Relaxed structures: CsW2O6

Biaxial strain was applied to CsW2O6 in the (001) plane. Positive strain is tensile. Indices refer to the conventional cell of the ordered crystal (Fd-3m). The atoms and the rest of the lattice relaxed, so that the only stress is the imposed one.

CsW2O6 (Fd-3m), unstable to distortion according to a learned potential, relaxed in PBEsol (GPAW):
{"group": "Fd-3m", "origin": 2, "cell": {"a": 10.328}, "sites": [["Cs", "8b", 0.125, 0.125, 0.625], ["O", "48f", 0.0598, 0.375, 0.375], ["W", "16c", 0, 0, 0]]}

CsW2O6 (Fd-3m), -2% biaxial strain in the (001) plane, relaxed in PBEsol (GPAW):
{"group": "I4_1/amd", "origin": 2, "cell": {"a": 7.157, "c": 10.472}, "sites": [["Cs", "4b", 0, 0.25, 0.375], ["O", "8e", 0, 0.25, 0.0625], ["O", "16g", 0.1865, 0.0635, 0.875], ["W", "8c", 0, 0, 0]]}

CsW2O6 (Fd-3m), -1% biaxial strain in the (001) plane, relaxed in PBEsol (GPAW):
{"group": "I4_1/amd", "origin": 2, "cell": {"a": 7.23, "c": 10.401}, "sites": [["Cs", "4b", 0, 0.25, 0.375], ["O", "8e", 0, 0.25, 0.0609], ["O", "16g", 0.1858, 0.0642, 0.875], ["W", "8c", 0, 0, 0]]}

CsW2O6 (Fd-3m), +1% biaxial strain in the (001) plane, relaxed in PBEsol (GPAW):
{"group": "I4_1/amd", "origin": 2, "cell": {"a": 7.376, "c": 10.254}, "sites": [["Cs", "4b", 0, 0.25, 0.375], ["O", "8e", 0, 0.25, 0.0592], ["O", "16g", 0.1838, 0.0662, 0.875], ["W", "8c", 0, 0, 0]]}

CsW2O6 (Fd-3m), +2% biaxial strain in the (001) plane, relaxed in PBEsol (GPAW):
{"group": "I4_1/amd", "origin": 2, "cell": {"a": 7.449, "c": 10.178}, "sites": [["Cs", "4b", 0, 0.25, 0.375], ["O", "8e", 0, 0.25, 0.059], ["O", "16g", 0.1826, 0.0674, 0.875], ["W", "8c", 0, 0, 0]]}

CsW2O6 (Fd-3m), +2% biaxial strain in the (001) plane, other dimensions held, relaxed in PBEsol (GPAW):
{"group": "I4_1/amd", "origin": 2, "cell": {"a": 7.449, "c": 10.328}, "sites": [["Cs", "4b", 0, 0.25, 0.375], ["O", "8e", 0, 0.25, 0.0577], ["O", "16g", 0.1818, 0.0682, 0.875], ["W", "8c", 0, 0, 0]]}
